Relaxed structures: CTe2

Hydrostatic pressure was applied to CTe2. The atoms and the lattice relaxed at each pressure.

CTe2 (P42/mnm), unstable to distortion according to a learned potential, relaxed in LDA (GPAW):
{"group": "P4_2/mnm", "cell": {"a": 6.397, "c": 4.458}, "sites": [["C", "2b", 0, 0, 0.5], ["Te", "4g", 0.2098, 0.2098, 0.5]]}

CTe2 (P42/mnm), unstable to distortion according to a learned potential, relaxed in r2SCAN+D3(BJ)-ATM (our DFT code):
{"group": "P4_2/mnm", "cell": {"a": 6.914, "c": 4.627}, "sites": [["C", "2b", 0, 0, 0.5], ["Te", "4g", 0.1947, 0.1947, 0.5]]}

CTe2 (P42/mnm), unstable to distortion according to a learned potential, relaxed in PBEsol+D3(BJ) (SIESTA):
{"group": "P4_2/mnm", "cell": {"a": 6.323, "c": 4.204}, "sites": [["C", "2b", 0, 0, 0.5], ["Te", "4g", 0.2175, 0.2175, 0.5]]}

CTe2 (P42/mnm), at 0.5 GPa, relaxed in HSE06+D3 (VASP):
{"group": "P4_2/mnm", "cell": {"a": 6.851, "c": 4.632}, "sites": [["C", "2b", 0, 0, 0.5], ["Te", "4g", 0.1956, 0.1956, 0.5]]}

CTe2 (P42/mnm), at 0.5 GPa, relaxed in rVV10 (our DFT code):
{"group": "P4_2/mnm", "cell": {"a": 6.689, "c": 4.496}, "sites": [["C", "2b", 0, 0, 0.5], ["Te", "4g", 0.204, 0.204, 0.5]]}

CTe2 (P42/mnm), at 0.5 GPa, relaxed in r2SCAN+D3(BJ) (our DFT code):
{"group": "P4_2/mnm", "cell": {"a": 6.77, "c": 4.5}, "sites": [["C", "2b", 0, 0, 0.5], ["Te", "4g", 0.1988, 0.1988, 0.5]]}

CTe2 (P42/mnm), at 0.5 GPa, relaxed in LDA (GPAW):
{"group": "P4_2/mnm", "cell": {"a": 6.344, "c": 4.336}, "sites": [["C", "2b", 0, 0, 0.5], ["Te", "4g", 0.2117, 0.2117, 0.5]]}

CTe2 (P42/mnm), at 0.5 GPa, relaxed in r2SCAN+D3(BJ)-ATM (our DFT code):
{"group": "P4_2/mnm", "cell": {"a": 6.788, "c": 4.517}, "sites": [["C", "2b", 0, 0, 0.5], ["Te", "4g", 0.1983, 0.1983, 0.5]]}

CTe2 (P42/mnm), at 0.5 GPa, relaxed in PBEsol+D3(BJ) (SIESTA):
{"group": "P4_2/mnm", "cell": {"a": 6.283, "c": 4.171}, "sites": [["C", "2b", 0, 0, 0.5], ["Te", "4g", 0.219, 0.219, 0.5]]}

CTe2 (P42/mnm), at 1 GPa, relaxed in HSE06+D3 (VASP):
{"group": "P4_2/mnm", "cell": {"a": 6.715, "c": 4.517}, "sites": [["C", "2b", 0, 0, 0.5], ["Te", "4g", 0.1995, 0.1995, 0.5]]}

CTe2 (P42/mnm), at 1 GPa, relaxed in rVV10 (our DFT code):
{"group": "P4_2/mnm", "cell": {"a": 6.619, "c": 4.435}, "sites": [["C", "2b", 0, 0, 0.5], ["Te", "4g", 0.2061, 0.2061, 0.5]]}

CTe2 (P42/mnm), at 1 GPa, relaxed in r2SCAN+D3(BJ) (our DFT code):
{"group": "P4_2/mnm", "cell": {"a": 6.679, "c": 4.425}, "sites": [["C", "2b", 0, 0, 0.5], ["Te", "4g", 0.2014, 0.2014, 0.5]]}

CTe2 (P42/mnm), at 1 GPa, relaxed in LDA (GPAW):
{"group": "P4_2/mnm", "cell": {"a": 6.283, "c": 4.287}, "sites": [["C", "2b", 0, 0, 0.5], ["Te", "4g", 0.2139, 0.2139, 0.5]]}

CTe2 (P42/mnm), at 1 GPa, relaxed in r2SCAN+D3(BJ)-ATM (our DFT code):
{"group": "P4_2/mnm", "cell": {"a": 6.695, "c": 4.439}, "sites": [["C", "2b", 0, 0, 0.5], ["Te", "4g", 0.201, 0.201, 0.5]]}

CTe2 (P42/mnm), at 1 GPa, relaxed in PBEsol+D3(BJ) (SIESTA):
{"group": "P4_2/mnm", "cell": {"a": 6.219, "c": 4.131}, "sites": [["C", "2b", 0, 0, 0.5], ["Te", "4g", 0.2215, 0.2215, 0.5]]}

CTe2 (P42/mnm), at 1.5 GPa, relaxed in HSE06+D3 (VASP):
{"group": "P4_2/mnm", "cell": {"a": 6.613, "c": 4.436}, "sites": [["C", "2b", 0, 0, 0.5], ["Te", "4g", 0.2025, 0.2025, 0.5]]}

CTe2 (P42/mnm), at 1.5 GPa, relaxed in LDA (GPAW):
{"group": "P4_2/mnm", "cell": {"a": 6.228, "c": 4.249}, "sites": [["C", "2b", 0, 0, 0.5], ["Te", "4g", 0.2158, 0.2158, 0.5]]}

CTe2 (P42/mnm), at 1.5 GPa, relaxed in r2SCAN+D3(BJ)-ATM (our DFT code):
{"group": "P4_2/mnm", "cell": {"a": 6.619, "c": 4.38}, "sites": [["C", "2b", 0, 0, 0.5], ["Te", "4g", 0.2032, 0.2032, 0.5]]}

CTe2 (P42/mnm), at 1.5 GPa, relaxed in PBEsol+D3(BJ) (SIESTA):
{"group": "P4_2/mnm", "cell": {"a": 6.194, "c": 4.089}, "sites": [["C", "2b", 0, 0, 0.5], ["Te", "4g", 0.2226, 0.2226, 0.5]]}

CTe2 (P42/mnm), at 2 GPa, relaxed in HSE06+D3 (VASP):
{"group": "P4_2/mnm", "cell": {"a": 6.533, "c": 4.372}, "sites": [["C", "2b", 0, 0, 0.5], ["Te", "4g", 0.205, 0.205, 0.5]]}

CTe2 (P42/mnm), at 2 GPa, relaxed in LDA (GPAW):
{"group": "P4_2/mnm", "cell": {"a": 6.178, "c": 4.217}, "sites": [["C", "2b", 0, 0, 0.5], ["Te", "4g", 0.2176, 0.2176, 0.5]]}

CTe2 (P42/mnm), at 2 GPa, relaxed in r2SCAN+D3(BJ)-ATM (our DFT code):
{"group": "P4_2/mnm", "cell": {"a": 6.555, "c": 4.33}, "sites": [["C", "2b", 0, 0, 0.5], ["Te", "4g", 0.2052, 0.2052, 0.5]]}

CTe2 (P42/mnm), at 2 GPa, relaxed in PBEsol+D3(BJ) (SIESTA):
{"group": "P4_2/mnm", "cell": {"a": 6.132, "c": 4.053}, "sites": [["C", "2b", 0, 0, 0.5], ["Te", "4g", 0.2252, 0.2252, 0.5]]}
